Relaxed structures: Bi

In pure Bi, a fraction x of the Bi atoms was replaced by Sb. Every composition used one cell of 8 atoms, and the atoms and the lattice relaxed.

Bi7Sb (R3m), relaxed in r2SCAN (VASP):
{"group": "R3m", "cell": {"a": 9.015, "c": 12.376}, "sites": [["Bi", "3a", 0, 0, 0.7678], ["Bi", "9b", 0.0051, 0.5025, 0.7692], ["Bi", "9b", 0.1668, 0.3335, 0.5654], ["Sb", "3a", 0, 0, 0.2284]]}

BiSb (R3m), relaxed in r2SCAN (VASP):
{"group": "R3m", "cell": {"a": 4.445, "c": 12.032}, "sites": [["Bi", "3a", 0, 0, 0.2313], ["Sb", "3a", 0, 0, 0.7687]]}

BiSb7 (R3m), relaxed in r2SCAN (VASP):
{"group": "R3m", "cell": {"a": 8.735, "c": 11.785}, "sites": [["Bi", "3a", 0, 0, 0.7657], ["Sb", "3a", 0, 0, 0.2307], ["Sb", "9b", 0.005, 0.5025, 0.2313], ["Sb", "9b", 0.1668, 0.3336, 0.1033]]}

Sb (R-3m), relaxed in r2SCAN (VASP):
{"group": "R-3m", "cell": {"a": 4.343, "c": 11.625}, "sites": [["Sb", "6c", 0, 0, 0.2315]]}
